Relaxed structures: NiGe

Films of NiGe were cut with (001) or (100) faces. Each has the bulk's composition, and bare surfaces. The in-plane lattice was held at the bulk's, and all atoms relaxed.

The (001) surface of NiGe (Pnma), 11.5 Å film, relaxed in r2SCAN (VASP):
16
Lattice="5.326 0 0 0 3.4337 0 0 0 23.4664" pbc="T T F"
Ge 4.309 2.575 6.491
Ni 2.794 0.858 7.172
Ni 0.012 0.858 7.728
Ge 1.612 2.575 8.223
Ge 3.701 0.858 9.358
Ni 5.316 2.575 9.951
Ni 2.634 2.575 10.604
Ge 1.023 0.858 11.236
Ge 4.303 2.575 12.23
Ni 2.692 0.858 12.862
Ni 0.01 0.858 13.516
Ge 1.625 2.575 14.108
Ge 3.714 0.858 15.243
Ni 5.314 2.575 15.739
Ni 2.532 2.575 16.294
Ge 1.017 0.858 16.976

The (100) surface of NiGe (Pnma), 10.6 Å film, relaxed in r2SCAN (VASP):
16
Lattice="3.4337 0 0 0 5.8074 0 0 0 22.9944" pbc="T T F"
Ge 2.575 5.29 6.545
Ni 2.575 1.75 7.544
Ni 0.858 3.958 7.552
Ge 0.858 0.495 8.427
Ge 2.575 3.425 9.142
Ni 2.575 1.118 10.133
Ni 0.858 4.75 10.213
Ge 0.858 2.444 11.147
Ge 2.575 5.348 11.847
Ni 2.575 1.846 12.781
Ni 0.858 4.021 12.862
Ge 0.858 0.521 13.852
Ge 2.575 3.399 14.567
Ni 2.575 1.055 15.442
Ni 0.858 4.653 15.451
Ge 0.858 2.386 16.449
